Ca3PdAg2 (P4/mmm)

The starting structure is a calculated one from the Alexandria database (agm003437536).

How was it computed?
The geometry is from r2SCAN (our DFT code, 500 eV cutoff) under symmetry constraints. Values from the hybrid HSE06 (our DFT code) follow a separate relaxation.

Computing times, on virtual CPUs of a shared AMD EPYC server
Method | k-points | One run
r2SCAN (our DFT code) | 10×10×3 | 38 s on 1 CPU
TM (VASP) | 10×10×3 | not given
MS2 (GPAW) | 10×10×3 | not given
HSE06 (our DFT code) | 8×8×3 | 42 s on 4 CPUs
One run is the wall time to compute the 6-atom cell from scratch, at fixed geometry with those k-points, plus any analysis of its bands, orbitals and charges, which differs between methods.

The plasma energy is the unscreened one, from the bands' slopes on the Fermi surface, which was sampled on a fine grid of its own, and not on the k-mesh. It is not the plasmon's energy, which is shifted by transitions between bands. Among metals that have been measured, Drude fits to optical data mostly come within 10% of such values for simple and noble metals. They are up to about 40% lower for transition metals and their compounds, and lower still for strongly correlated ones. The mean over directions is a root mean square. The resistivity is only the part that phonons cause in a perfect, ordered crystal, by the Boltzmann equation with harmonic phonons and no thermal expansion. In tests, half of 74 compounds measured 1.1 to 2 times r2SCAN's value, or 1.2 to 2.1 times PBEsol's, in part from their defects. A quarter measured more, carbides often several times as much, and a few about a third less than was computed. The mean over directions is the inverse of the mean conductivity, and is near a polycrystal's value. HSE06 tends to make a metal's bands too wide and its moments too large, so a GGA is often nearer to measurement.

Where are the atoms?
The crystal is tetragonal (P4/mmm). Its primitive cell in JSON:
{"lattice_angstrom": [[3.6294, 0.0, 0.0], [0.0, 3.6294, 0.0], [0.0, 0.0, 10.8531]], "species": ["Ca", "Ca", "Ca", "Pd", "Ag", "Ag"], "fractional": [[0.0, 0.0, 0.0], [0.0, 0.0, 0.3456], [0.0, 0.0, 0.6544], [0.5, 0.5, 0.5], [0.5, 0.5, 0.1737], [0.5, 0.5, 0.8263]]}

What does the calculation predict?
Method | Formation energy (eV/atom) | Volume per atom (Å³) | Resistivity from phonons at 300 K (mean over directions), in μΩ cm | Drude plasma energy (mean over directions), in eV
r2SCAN | −0.418 | 23.83 | 12.5 | 5.60
HSE06 | −0.430 | 24.83 | n/a | n/a

It has no band gap in r2SCAN. It has none in HSE06 either. Local-orbital BLYP in the program SIESTA disagrees on the formation energy, giving −0.633 eV/atom. LDA in the program VASP disagrees on the volume per atom, giving 21.89 Å³.

What is known of its stability?
At 0 K, r2SCAN finds no imaginary vibration in a supercell of 192 atoms.